Relaxed structures: Pt2Cu

The outermost plane of Pt on both faces of a (001) film of Pt2Cu was replaced by Al, Ni or Pd. The film has 6 atoms in its cell. They relaxed, at the in-plane lattice that an earlier step gave it.

A (001) film of Pt2Cu, about 11 Å thick, relaxed in PBEsol (our DFT code):
6
Lattice="2.725 0 0 0 2.725 0 0 0 22.1509" pbc="T T F"
Pt 0 0 6.512
Cu 1.363 1.363 8.263
Pt 0 0 10.07
Pt 1.363 1.363 12.081
Cu 0 0 13.888
Pt 1.363 1.363 15.639

A (001) film of Pt2Cu, about 11 Å thick, relaxed in vdW-DF3-opt1 (Quantum ESPRESSO):
6
Lattice="2.725 0 0 0 2.725 0 0 0 22.1509" pbc="T T F"
Pt 0 0 6.463
Cu 1.363 1.363 8.234
Pt 0 0 10.057
Pt 1.363 1.363 12.094
Cu 0 0 13.917
Pt 1.363 1.363 15.688

A (001) film of Pt2Cu, about 11 Å thick, relaxed in r2SCAN (our DFT code):
6
Lattice="2.725 0 0 0 2.725 0 0 0 22.1509" pbc="T T F"
Pt 0 0 6.45
Cu 1.363 1.363 8.224
Pt 0 0 10.053
Pt 1.363 1.363 12.098
Cu 0 0 13.927
Pt 1.363 1.363 15.701

A (001) film of Pt2Cu, about 11 Å thick, with Al for the outermost Pt, relaxed in PBEsol (our DFT code):
6
Lattice="2.725 0 0 0 2.725 0 0 0 22.1193" pbc="T T F"
Al 0 0 6.56
Cu 1.363 1.363 8.263
Pt 0 0 10.044
Pt 1.363 1.363 12.075
Cu 0 0 13.856
Al 1.363 1.363 15.559

A (001) film of Pt2Cu, about 11 Å thick, with Al for the outermost Pt, relaxed in r2SCAN (our DFT code):
6
Lattice="2.725 0 0 0 2.725 0 0 0 22.1193" pbc="T T F"
Al 0 0 6.519
Cu 1.363 1.363 8.227
Pt 0 0 10.026
Pt 1.363 1.363 12.093
Cu 0 0 13.893
Al 1.363 1.363 15.601

A (001) film of Pt2Cu, about 11 Å thick, with Ni for the outermost Pt, spin-polarized, relaxed in PBEsol (our DFT code):
6
Lattice="2.725 0 0 0 2.725 0 0 0 22.1193" pbc="T T F"
Ni 0 0 6.799
Cu 1.363 1.363 8.262
Pt 0 0 10.049
Pt 1.363 1.363 12.071
Cu 0 0 13.857
Ni 1.363 1.363 15.32

A (001) film of Pt2Cu, about 11 Å thick, with Ni for the outermost Pt, spin-polarized, relaxed in r2SCAN (our DFT code):
6
Lattice="2.725 0 0 0 2.725 0 0 0 22.1193" pbc="T T F"
Ni 0 0 6.705
Cu 1.363 1.363 8.217
Pt 0 0 10.029
Pt 1.363 1.363 12.09
Cu 0 0 13.902
Ni 1.363 1.363 15.414

A (001) film of Pt2Cu, about 11 Å thick, with Pd for the outermost Pt, relaxed in PBEsol (our DFT code):
6
Lattice="2.725 0 0 0 2.725 0 0 0 22.1193" pbc="T T F"
Pd 0 0 6.534
Cu 1.363 1.363 8.26
Pt 0 0 10.052
Pt 1.363 1.363 12.068
Cu 0 0 13.859
Pd 1.363 1.363 15.585

A (001) film of Pt2Cu, about 11 Å thick, with Pd for the outermost Pt, relaxed in vdW-DF3-opt1 (Quantum ESPRESSO):
6
Lattice="2.725 0 0 0 2.725 0 0 0 22.1193" pbc="T T F"
Pd 0 0 6.485
Cu 1.363 1.363 8.232
Pt 0 0 10.038
Pt 1.363 1.363 12.081
Cu 0 0 13.887
Pd 1.363 1.363 15.635

A (001) film of Pt2Cu, about 11 Å thick, with Pd for the outermost Pt, relaxed in r2SCAN (our DFT code):
6
Lattice="2.725 0 0 0 2.725 0 0 0 22.1193" pbc="T T F"
Pd 0 0 6.469
Cu 1.363 1.363 8.224
Pt 0 0 10.034
Pt 1.363 1.363 12.085
Cu 0 0 13.896
Pd 1.363 1.363 15.651
